Relaxed structures: InGaAl4As6

One point defect at a time was put into InGaAl4As6: Al-on-As antisite (site 2 of 6); As vacancy (site 3 of 6); As-on-In antisite. The perfect cell has 48 atoms. Its lattice was held, and the atoms relaxed.

InGaAl4As6 (P3m1), relaxed in r2SCAN+D3(BJ):
{"group": "P3m1", "cell": {"a": 4.031, "c": 19.961}, "sites": [["Al", "1a", 0, 0, 0.1669], ["Al", "1a", 0, 0, 0.4937], ["Al", "1a", 0, 0, 0.8396], ["Al", "1c", "2/3", "1/3", 0.3305], ["As", "1a", 0, 0, 0.29], ["As", "1a", 0, 0, 0.6158], ["As", "1a", 0, 0, 0.9628], ["As", "1c", "2/3", "1/3", 0.1268], ["As", "1c", "2/3", "1/3", 0.4536], ["As", "1c", "2/3", "1/3", 0.8], ["Ga", "1c", "2/3", "1/3", 0.0039], ["In", "1c", "2/3", "1/3", 0.6685]]}

A neutral Al-on-As antisite (site 2 of 6) in InGaAl4As6 (P3m1), 48-atom cell, spin-polarized, relaxed in r2SCAN:
{"group": "P3m1", "cell": {"a": 8.102, "c": 20.049}, "sites": [["Al", "1a", 0, 0, 0.1602], ["Al", "1a", 0, 0, 0.285], ["Al", "1a", 0, 0, 0.4937], ["Al", "1a", 0, 0, 0.8399], ["Al", "1b", "1/3", "2/3", 0.3313], ["Al", "3d", 0.0002, 0.5001, 0.8387], ["Al", "3d", 0.0017, 0.5009, 0.4965], ["Al", "3d", 0.3437, 0.1718, 0.335], ["Al", "3d", 0.5007, 0.0014, 0.1652], ["As", "1a", 0, 0, 0.6157], ["As", "1a", 0, 0, 0.9626], ["As", "1b", "1/3", "2/3", 0.1265], ["As", "1b", "1/3", "2/3", 0.4545], ["As", "1b", "1/3", "2/3", 0.8002], ["As", "3d", 0.0007, 0.5004, 0.6178], ["As", "3d", 0.0011, 0.5006, 0.2893], ["As", "3d", 0.0013, 0.5007, 0.9612], ["As", "3d", 0.3328, 0.1664, 0.7999], ["As", "3d", 0.3363, 0.1681, 0.1238], ["As", "3d", 0.3371, 0.1686, 0.4569], ["Ga", "1b", "1/3", "2/3", 0.0032], ["Ga", "3d", 0.3361, 0.1681, 0.0017], ["In", "1b", "1/3", "2/3", 0.6699], ["In", "3d", 0.332, 0.166, 0.669]]}

A neutral Al-on-As antisite (site 2 of 6) in InGaAl4As6 (P3m1), 48-atom cell, spin-polarized, relaxed in PBEsol:
{"group": "P3m1", "cell": {"a": 8.093, "c": 20.007}, "sites": [["Al", "1a", 0, 0, 0.1603], ["Al", "1a", 0, 0, 0.2846], ["Al", "1a", 0, 0, 0.4928], ["Al", "1a", 0, 0, 0.8403], ["Al", "1b", "1/3", "2/3", 0.3307], ["Al", "3d", 0.0002, 0.5001, 0.8387], ["Al", "3d", 0.0021, 0.501, 0.4964], ["Al", "3d", 0.3419, 0.1709, 0.3349], ["Al", "3d", 0.5009, 0.0018, 0.1651], ["As", "1a", 0, 0, 0.6154], ["As", "1a", 0, 0, 0.9631], ["As", "1b", "1/3", "2/3", 0.1265], ["As", "1b", "1/3", "2/3", 0.4543], ["As", "1b", "1/3", "2/3", 0.8002], ["As", "3d", 0.0006, 0.5003, 0.2893], ["As", "3d", 0.0007, 0.5004, 0.6181], ["As", "3d", 0.0016, 0.5008, 0.9612], ["As", "3d", 0.3325, 0.1663, 0.7999], ["As", "3d", 0.3361, 0.1681, 0.1236], ["As", "3d", 0.3377, 0.1688, 0.4571], ["Ga", "1b", "1/3", "2/3", 0.0032], ["Ga", "3d", 0.3367, 0.1683, 0.0016], ["In", "1b", "1/3", "2/3", 0.6704], ["In", "3d", 0.3314, 0.1657, 0.6695]]}

A neutral Al-on-As antisite (site 2 of 6) in InGaAl4As6 (P3m1), 48-atom cell, spin-polarized, relaxed in r2SCAN+D3(BJ):
{"group": "P3m1", "cell": {"a": 8.063, "c": 19.961}, "sites": [["Al", "1a", 0, 0, 0.1603], ["Al", "1a", 0, 0, 0.2849], ["Al", "1a", 0, 0, 0.4934], ["Al", "1a", 0, 0, 0.84], ["Al", "1b", "1/3", "2/3", 0.3312], ["Al", "3d", 0.0002, 0.5001, 0.8388], ["Al", "3d", 0.0018, 0.5009, 0.4964], ["Al", "3d", 0.3431, 0.1715, 0.3349], ["Al", "3d", 0.5008, 0.0015, 0.1652], ["As", "1a", 0, 0, 0.6155], ["As", "1a", 0, 0, 0.9627], ["As", "1b", "1/3", "2/3", 0.1265], ["As", "1b", "1/3", "2/3", 0.4544], ["As", "1b", "1/3", "2/3", 0.8003], ["As", "3d", 0.0007, 0.5004, 0.6177], ["As", "3d", 0.001, 0.5005, 0.2893], ["As", "3d", 0.0014, 0.5007, 0.9612], ["As", "3d", 0.3327, 0.1664, 0.8], ["As", "3d", 0.3363, 0.1681, 0.1238], ["As", "3d", 0.3371, 0.1686, 0.4569], ["Ga", "1b", "1/3", "2/3", 0.0033], ["Ga", "3d", 0.3362, 0.1681, 0.0017], ["In", "1b", "1/3", "2/3", 0.6701], ["In", "3d", 0.3319, 0.1659, 0.6693]]}

A neutral As vacancy (site 3 of 6) in InGaAl4As6 (P3m1), 48-atom cell, spin-polarized, relaxed in r2SCAN:
{"group": "P3m1", "cell": {"a": 8.102, "c": 20.049}, "sites": [["Al", "1a", 0, 0, 0.3522], ["Al", "1c", "2/3", "1/3", 0.1672], ["Al", "1c", "2/3", "1/3", 0.4939], ["Al", "1c", "2/3", "1/3", 0.8386], ["Al", "3d", 0.0001, 0.5001, 0.3298], ["Al", "3d", 0.1632, 0.3265, 0.4876], ["Al", "3d", 0.1646, 0.3293, 0.1703], ["Al", "3d", 0.1674, 0.3348, 0.839], ["As", "1a", 0, 0, 0.1272], ["As", "1a", 0, 0, 0.7998], ["As", "1c", "2/3", "1/3", 0.2897], ["As", "1c", "2/3", "1/3", 0.6156], ["As", "1c", "2/3", "1/3", 0.9634], ["As", "3d", 0.0004, 0.5002, 0.7979], ["As", "3d", 0.002, 0.501, 0.1291], ["As", "3d", 0.162, 0.324, 0.2948], ["As", "3d", 0.1643, 0.3287, 0.6107], ["As", "3d", 0.167, 0.334, 0.9629], ["As", "3d", 0.5014, 0.0027, 0.4524], ["Ga", "1a", 0, 0, 0.0039], ["Ga", "3d", 0.0008, 0.5004, 0.0053], ["In", "1a", 0, 0, 0.6683], ["In", "3d", 0.0034, 0.5017, 0.6649]]}

A neutral As vacancy (site 3 of 6) in InGaAl4As6 (P3m1), 48-atom cell, spin-polarized, relaxed in PBEsol:
{"group": "P3m1", "cell": {"a": 8.093, "c": 20.007}, "sites": [["Al", "1a", 0, 0, 0.3565], ["Al", "1c", "2/3", "1/3", 0.1672], ["Al", "1c", "2/3", "1/3", 0.4937], ["Al", "1c", "2/3", "1/3", 0.8382], ["Al", "3d", 0.0003, 0.5002, 0.3297], ["Al", "3d", 0.161, 0.3221, 0.4862], ["Al", "3d", 0.1642, 0.3284, 0.171], ["Al", "3d", 0.1677, 0.3355, 0.8388], ["As", "1a", 0, 0, 0.1269], ["As", "1a", 0, 0, 0.8], ["As", "1c", "2/3", "1/3", 0.2897], ["As", "1c", "2/3", "1/3", 0.6158], ["As", "1c", "2/3", "1/3", 0.9637], ["As", "3d", 0.0004, 0.5002, 0.7971], ["As", "3d", 0.0027, 0.5013, 0.1296], ["As", "3d", 0.1606, 0.3212, 0.2959], ["As", "3d", 0.1637, 0.3273, 0.6099], ["As", "3d", 0.1671, 0.3343, 0.963], ["As", "3d", 0.5011, 0.0022, 0.4525], ["Ga", "1a", 0, 0, 0.0035], ["Ga", "3d", 0.001, 0.5005, 0.0055], ["In", "1a", 0, 0, 0.6687], ["In", "3d", 0.0043, 0.5021, 0.6641]]}

A neutral As vacancy (site 3 of 6) in InGaAl4As6 (P3m1), 48-atom cell, spin-polarized, relaxed in r2SCAN+D3(BJ):
{"group": "P3m1", "cell": {"a": 8.063, "c": 19.961}, "sites": [["Al", "1a", 0, 0, 0.3542], ["Al", "1c", "2/3", "1/3", 0.1672], ["Al", "1c", "2/3", "1/3", 0.4937], ["Al", "1c", "2/3", "1/3", 0.8384], ["Al", "3d", 0.0002, 0.5001, 0.3298], ["Al", "3d", 0.1621, 0.3243, 0.4869], ["Al", "3d", 0.1645, 0.3289, 0.1707], ["Al", "3d", 0.1675, 0.3351, 0.839], ["As", "1a", 0, 0, 0.1271], ["As", "1a", 0, 0, 0.8001], ["As", "1c", "2/3", "1/3", 0.2896], ["As", "1c", "2/3", "1/3", 0.6154], ["As", "1c", "2/3", "1/3", 0.9634], ["As", "3d", 0.0004, 0.5002, 0.7977], ["As", "3d", 0.0023, 0.5011, 0.1293], ["As", "3d", 0.1614, 0.3229, 0.2952], ["As", "3d", 0.1639, 0.3279, 0.6101], ["As", "3d", 0.167, 0.3341, 0.963], ["As", "3d", 0.5013, 0.0026, 0.4524], ["Ga", "1a", 0, 0, 0.0039], ["Ga", "3d", 0.0008, 0.5004, 0.0054], ["In", "1a", 0, 0, 0.6687], ["In", "3d", 0.0038, 0.5019, 0.6647]]}

A neutral As-on-In antisite in InGaAl4As6 (P3m1), 48-atom cell, relaxed in r2SCAN:
{"group": "P3m1", "cell": {"a": 8.102, "c": 20.049}, "sites": [["Al", "1a", 0, 0, 0.3294], ["Al", "1c", "2/3", "1/3", 0.1669], ["Al", "1c", "2/3", "1/3", 0.493], ["Al", "1c", "2/3", "1/3", 0.8397], ["Al", "3d", 0.165, 0.33, 0.8415], ["Al", "3d", 0.1664, 0.3328, 0.1666], ["Al", "3d", 0.167, 0.334, 0.4914], ["Al", "3d", 0.5002, 0.0003, 0.3296], ["As", "1a", 0, 0, 0.1267], ["As", "1a", 0, 0, 0.4525], ["As", "1a", 0, 0, 0.6634], ["As", "1a", 0, 0, 0.8055], ["As", "1c", "2/3", "1/3", 0.2899], ["As", "1c", "2/3", "1/3", 0.6153], ["As", "1c", "2/3", "1/3", 0.9632], ["As", "3d", 0.0016, 0.5008, 0.801], ["As", "3d", 0.1644, 0.3287, 0.6139], ["As", "3d", 0.1668, 0.3335, 0.2898], ["As", "3d", 0.1676, 0.3352, 0.9644], ["As", "3d", 0.5002, 0.0005, 0.1276], ["As", "3d", 0.5005, 0.001, 0.4527], ["Ga", "1a", 0, 0, 0.0034], ["Ga", "3d", 0.5001, 0.0002, 0.0049], ["In", "3d", 0.501, 0.0019, 0.6698]]}

A neutral As-on-In antisite in InGaAl4As6 (P3m1), 48-atom cell, relaxed in PBEsol:
{"group": "P3m1", "cell": {"a": 8.093, "c": 20.007}, "sites": [["Al", "1a", 0, 0, 0.3297], ["Al", "1c", "2/3", "1/3", 0.1667], ["Al", "1c", "2/3", "1/3", 0.493], ["Al", "1c", "2/3", "1/3", 0.8395], ["Al", "3d", 0.1652, 0.3304, 0.8411], ["Al", "3d", 0.1664, 0.3328, 0.1665], ["Al", "3d", 0.1671, 0.3342, 0.4919], ["Al", "3d", 0.5002, 0.0003, 0.3297], ["As", "1a", 0, 0, 0.1265], ["As", "1a", 0, 0, 0.453], ["As", "1a", 0, 0, 0.6645], ["As", "1a", 0, 0, 0.8035], ["As", "1c", "2/3", "1/3", 0.2899], ["As", "1c", "2/3", "1/3", 0.6157], ["As", "1c", "2/3", "1/3", 0.9632], ["As", "3d", 0.0016, 0.5008, 0.8008], ["As", "3d", 0.1645, 0.329, 0.6146], ["As", "3d", 0.1667, 0.3335, 0.2899], ["As", "3d", 0.1674, 0.3348, 0.9642], ["As", "3d", 0.5002, 0.0004, 0.1273], ["As", "3d", 0.5005, 0.0009, 0.453], ["Ga", "1a", 0, 0, 0.0031], ["Ga", "3d", 0.5002, 0.0003, 0.0046], ["In", "3d", 0.5009, 0.0018, 0.6698]]}

A neutral As-on-In antisite in InGaAl4As6 (P3m1), 48-atom cell, relaxed in r2SCAN+D3(BJ):
{"group": "P3m1", "cell": {"a": 8.063, "c": 19.961}, "sites": [["Al", "1a", 0, 0, 0.3294], ["Al", "1c", "2/3", "1/3", 0.1669], ["Al", "1c", "2/3", "1/3", 0.493], ["Al", "1c", "2/3", "1/3", 0.8397], ["Al", "3d", 0.165, 0.33, 0.8415], ["Al", "3d", 0.1664, 0.3328, 0.1666], ["Al", "3d", 0.167, 0.334, 0.4913], ["Al", "3d", 0.5002, 0.0003, 0.3296], ["As", "1a", 0, 0, 0.1267], ["As", "1a", 0, 0, 0.4525], ["As", "1a", 0, 0, 0.6636], ["As", "1a", 0, 0, 0.8054], ["As", "1c", "2/3", "1/3", 0.2899], ["As", "1c", "2/3", "1/3", 0.6153], ["As", "1c", "2/3", "1/3", 0.9632], ["As", "3d", 0.0016, 0.5008, 0.8011], ["As", "3d", 0.1644, 0.3287, 0.6138], ["As", "3d", 0.1667, 0.3335, 0.2897], ["As", "3d", 0.1676, 0.3351, 0.9644], ["As", "3d", 0.5002, 0.0005, 0.1276], ["As", "3d", 0.5005, 0.001, 0.4527], ["Ga", "1a", 0, 0, 0.0033], ["Ga", "3d", 0.5001, 0.0002, 0.0049], ["In", "3d", 0.5009, 0.0018, 0.6699]]}
